Relaxed structures: Ti4Co7Ge6

The amount of Au in Ti4Co7Ge6 was varied, by putting it in place of one Co atom (4-fold site) in cells of 34 and 17 atoms. In each cell the atoms and the lattice relaxed.

Au substituting for Co (4-fold site) in Ti4Co7Ge6 (Im-3m), 7.14% Au, spin-polarized, relaxed in PBE:
{"group": "P-4m2", "cell": {"a": 7.699, "c": 7.749}, "sites": [["Au", "1d", 0, 0, 0.5], ["Co", "1a", 0, 0, 0], ["Co", "1b", 0.5, 0.5, 0], ["Co", "1c", 0.5, 0.5, 0.5], ["Co", "2g", 0, 0.5, 0.2507], ["Co", "4j", 0, 0.2504, 0.7546], ["Co", "4k", 0.25, 0.5, 0.7504], ["Ge", "2g", 0, 0.5, 0.5646], ["Ge", "2g", 0, 0.5, 0.9368], ["Ge", "4j", 0, 0.1947, 0.2349], ["Ge", "4k", 0.3136, 0.5, 0.2485], ["Ti", "4h", 0.2538, 0.2538, 0], ["Ti", "4i", 0.2588, 0.2588, 0.5]]}

Au substituting for Co (4-fold site) in Ti4Co7Ge6 (Im-3m), 14.3% Au, spin-polarized, relaxed in PBE:
{"group": "I-4m2", "cell": {"a": 7.745, "c": 7.836}, "sites": [["Au", "2c", 0, 0.5, 0.25], ["Co", "2a", 0, 0, 0], ["Co", "2d", 0, 0.5, 0.75], ["Co", "8i", 0, 0.2494, 0.5046], ["Ge", "4e", 0, 0, 0.3145], ["Ge", "8i", 0, 0.3058, 0.9874], ["Ti", "8h", 0.2441, 0.2559, 0.75]]}
